Relaxed structures: Nb4Co5Ni3

In Nb4Co5Ni3, every Co atom was replaced by Rh or Ir. Each began in the structure of Nb4Co5Ni3, and the atoms and the lattice relaxed within its symmetry.

Nb4Co5Ni3 (Pm), relaxed in r2SCAN (VASP):
{"group": "Pm", "cell": {"a": 4.709, "b": 7.737, "c": 4.729, "beta": 119.62}, "sites": [["Co", "1a", 0.1692, 0, 0.3326], ["Co", "1a", 0.6686, 0, 0.8327], ["Co", "1b", 0.8352, 0.5, 0.6694], ["Co", "2c", 0.9985, 0.2493, 0.9984], ["Nb", "2c", 0.3309, 0.3127, 0.6666], ["Nb", "2c", 0.6643, 0.1839, 0.332], ["Ni", "1a", 0.1685, 0, 0.8301], ["Ni", "1b", 0.3377, 0.5, 0.1721], ["Ni", "1b", 0.8332, 0.5, 0.1693]]}

Nb4Ni3Rh5 (Pm), relaxed in PBEsol (VASP):
{"group": "Pm", "cell": {"a": 4.821, "b": 8.168, "c": 4.883, "beta": 118.16}, "sites": [["Nb", "2c", 0.3248, 0.3158, 0.6585], ["Nb", "2c", 0.6559, 0.1926, 0.3256], ["Ni", "1a", 0.236, 0, 0.9107], ["Ni", "1b", 0.3438, 0.5, 0.1176], ["Ni", "1b", 0.8664, 0.5, 0.1934], ["Rh", "1a", 0.1011, 0, 0.358], ["Rh", "1a", 0.6648, 0, 0.7808], ["Rh", "1b", 0.7939, 0.5, 0.65], ["Rh", "2c", 0.0164, 0.2522, 0.0106]]}

Nb4Ni3Ir5 (Pm), unstable to distortion according to a learned potential, relaxed in PBEsol (VASP):
{"group": "Pm", "cell": {"a": 4.845, "b": 8.246, "c": 4.915, "beta": 118.05}, "sites": [["Ir", "1a", 0.1233, 0, 0.3608], ["Ir", "1a", 0.6687, 0, 0.8026], ["Ir", "1b", 0.8191, 0.5, 0.6475], ["Ir", "2c", 0.014, 0.2534, 0.0076], ["Nb", "2c", 0.3236, 0.3193, 0.6563], ["Nb", "2c", 0.6555, 0.1851, 0.3276], ["Ni", "1a", 0.2197, 0, 0.8961], ["Ni", "1b", 0.3431, 0.5, 0.1444], ["Ni", "1b", 0.84, 0.5, 0.1656]]}

Nb4Ni3Rh5 (Pm), held on the lattice of Nb4Co5Ni3, relaxed in r2SCAN (VASP):
{"group": "Pm", "cell": {"a": 4.709, "b": 7.737, "c": 4.729, "beta": 119.62}, "sites": [["Nb", "2c", 0.3287, 0.3155, 0.6616], ["Nb", "2c", 0.6578, 0.1967, 0.3272], ["Ni", "1a", 0.2362, 0, 0.9136], ["Ni", "1b", 0.3448, 0.5, 0.1156], ["Ni", "1b", 0.8583, 0.5, 0.1838], ["Rh", "1a", 0.0955, 0, 0.3625], ["Rh", "1a", 0.6589, 0, 0.7783], ["Rh", "1b", 0.7959, 0.5, 0.6423], ["Rh", "2c", 0.0188, 0.2522, 0.0131]]}

Nb4Ni3Rh5 (Pm), held on the lattice of Nb4Co5Ni3, relaxed in PBEsol (VASP):
{"group": "Pm", "cell": {"a": 4.689, "b": 7.691, "c": 4.706, "beta": 119.67}, "sites": [["Nb", "2c", 0.3288, 0.3152, 0.662], ["Nb", "2c", 0.6582, 0.1961, 0.3277], ["Ni", "1a", 0.234, 0, 0.911], ["Ni", "1b", 0.3448, 0.5, 0.1164], ["Ni", "1b", 0.858, 0.5, 0.184], ["Rh", "1a", 0.099, 0, 0.3618], ["Rh", "1a", 0.6591, 0, 0.7813], ["Rh", "1b", 0.7962, 0.5, 0.6423], ["Rh", "2c", 0.0174, 0.2523, 0.0119]]}
